Relaxed structures: Mn3Ir

Films of Mn3Ir with (111) faces were cut to different thicknesses. Each has the bulk's composition, and bare surfaces. The in-plane lattice was held at the bulk's, and all atoms relaxed.

Mn3Ir (Pm-3m), spin-polarized, relaxed in PBEsol:
{"group": "Pm-3m", "cell": {"a": 3.57}, "sites": [["Ir", "1a", 0, 0, 0], ["Mn", "3c", 0, 0.5, 0.5]]}

The (111) surface of Mn3Ir (Pm-3m), 4.1 Å film, spin-polarized, relaxed in PBEsol:
8
Lattice="5.0488 0 0 -2.5244 4.3724 0 0 0 15.0612" pbc="T T F"
Ir 2.524 1.457 6.539
Mn 0 1.409 6.629
Mn -1.304 3.668 6.629
Mn 1.304 3.668 6.629
Mn 1.221 0.705 8.432
Mn 3.828 0.705 8.432
Mn 2.524 2.963 8.432
Ir 0 2.915 8.523

The (111) surface of Mn3Ir (Pm-3m), 4.1 Å film, spin-polarized, relaxed in r2SCAN (doubtful):
8
Lattice="5.5325 0 0 -2.7662 4.7912 0 0 0 15.0612" pbc="T T F"
Mn 0 1.558 6.319
Mn -1.417 4.012 6.319
Mn 1.417 4.012 6.319
Ir 2.766 1.597 6.765
Ir 0 3.194 8.296
Mn 1.349 0.779 8.742
Mn 4.184 0.779 8.742
Mn 2.766 3.234 8.742

The (111) surface of Mn3Ir (Pm-3m), 6.2 Å film, spin-polarized, relaxed in PBEsol (doubtful):
12
Lattice="5.0488 0 0 -2.5244 4.3724 0 0 0 17.1224" pbc="T T F"
Mn 0 1.44 6.531
Ir 2.524 1.457 6.516
Mn -1.277 3.652 6.531
Mn 1.277 3.652 6.531
Mn 1.262 0.729 8.561
Mn 3.787 0.729 8.561
Ir 0 2.915 8.561
Mn 2.524 2.915 8.561
Ir 0 0 10.606
Mn 2.524 0.017 10.591
Mn 1.277 2.178 10.591
Mn 3.772 2.178 10.591

The (111) surface of Mn3Ir (Pm-3m), 6.2 Å film, spin-polarized, relaxed in r2SCAN (doubtful):
12
Lattice="5.5325 0 0 -2.7662 4.7912 0 0 0 17.1224" pbc="T T F"
Mn 0 1.609 6.28
Mn -1.373 3.987 6.28
Mn 1.373 3.987 6.28
Ir 2.766 1.597 6.495
Mn 1.383 0.799 8.561
Mn 4.149 0.799 8.561
Ir 0 3.194 8.561
Mn 2.766 3.194 8.561
Ir 0 0 10.628
Mn -1.373 2.402 10.842
Mn 1.373 2.402 10.842
Mn 0 4.779 10.842

The (111) surface of Mn3Ir (Pm-3m), 8.2 Å film, spin-polarized, relaxed in PBEsol (doubtful):
16
Lattice="5.0488 0 0 -2.5244 4.3724 0 0 0 19.1835" pbc="T T F"
Ir 2.524 1.457 6.511
Mn 0 1.409 6.585
Mn -1.304 3.668 6.585
Mn 1.304 3.668 6.585
Mn 1.212 0.699 8.465
Mn 3.837 0.699 8.465
Mn 2.524 2.973 8.465
Ir 0 2.915 8.557
Ir 0 0 10.626
Mn -1.212 2.215 10.719
Mn 1.212 2.215 10.719
Mn 0 4.314 10.719
Mn 0 1.506 12.598
Mn -1.22 3.62 12.598
Mn 1.22 3.62 12.598
Ir 2.524 1.457 12.673

The (111) surface of Mn3Ir (Pm-3m), 8.2 Å film, spin-polarized, relaxed in r2SCAN (doubtful):
16
Lattice="5.5325 0 0 -2.7662 4.7912 0 0 0 19.1835" pbc="T T F"
Mn 0 1.584 6.152
Mn -1.394 3.999 6.152
Mn 1.394 3.999 6.152
Ir 2.766 1.597 6.479
Ir 0 3.194 8.28
Mn 1.353 0.781 8.504
Mn 4.18 0.781 8.504
Mn 2.766 3.229 8.504
Mn -1.353 2.413 10.68
Mn 1.353 2.413 10.68
Mn 0 4.756 10.68
Ir 0 0 10.904
Ir 2.766 1.597 12.705
Mn 0 1.61 13.032
Mn -1.372 3.986 13.032
Mn 1.372 3.986 13.032
